Computed properties of Ba3ZnO4 (R-3c)

The starting structure is a calculated one, made by putting other elements into a structure from the Materials Project or the Crystallography Open Database and relaxing it with the learned potential PET-OMat.

How was it computed?
PBEsol: plane-wave DFT (VASP), gave the structure
HSE06: hybrid DFT (VASP), relaxed for itself
MACE-MPA-0: machine-learned potential, relaxed for itself

Computing times, on virtual CPUs of a shared Intel Xeon server
Method | k-points | One run
PBEsol (VASP) | 4×4×4 | 4.2 min on 4 CPUs
r2SCAN (VASP) | 4×4×4 | 3.6 min on 16 CPUs
DD-PBE0 (VASP) | 2×2×2 | 3.4 min on 8 CPUs
HSE06 (VASP) | 2×2×2 | 4.6 min on 16 CPUs
MACE-MPA-0 | n/a | under 1 s on 1 CPU
One run is the wall time to compute the 16-atom cell from scratch, at fixed geometry with those k-points, plus any analysis of its bands, orbitals and charges, which differs between methods. One run of DD-PBE0 (VASP) leaves out the run for its permittivity. Semilocal runs correct the energies, forces and stresses of HSE06 (VASP) for a coarse k-mesh, and a single run's time leaves them out.

The HSE06 k-mesh is coarse, which can put its gap about 0.05 eV off.

What does the calculation predict?
Property | PBEsol | HSE06 | MACE-MPA-0
Band gap (eV) | 2.03 | 3.46 | n/a
Formation energy (eV/atom) | −2.385 | −2.358 | −2.364
Volume per atom (Å³) | 18.08 | 18.60 | 19.44
Bulk modulus (GPa) | 79 | n/a | 68
Harmonic-mean electron mass (m_e) | n/a | 0.917 | n/a
Harmonic-mean hole mass (m_e) | n/a | 1.04 | n/a

In PBEsol the gap is nearly direct; the valence edge is mainly O p; the conduction edge is mainly O p and Ba d. Local-orbital AM05 in the program SIESTA disagrees on the harmonic-mean electron mass, giving 0.546 m_e.

What is known of its stability?
At 0 K, PBEsol finds no imaginary vibration at the zone centre.

Where are the atoms?
data_Ba3ZnO4
_symmetry_space_group_name_H-M 'R-3c'
_symmetry_Int_Tables_number 167
_cell_length_a 7.827
_cell_length_b 7.827
_cell_length_c 16.362
_cell_angle_alpha 90
_cell_angle_beta 90
_cell_angle_gamma 120
loop_
_atom_site_label
_atom_site_fract_x
_atom_site_fract_y
_atom_site_fract_z
O1 0 0 0
O2 0 0.2403 0.75
Zn1 0 0 0.25
Ba1 0 0.4119 0.25

Ba has 7 O at 2.72 to 2.81 Å; Zn has 3 O at 1.88 Å.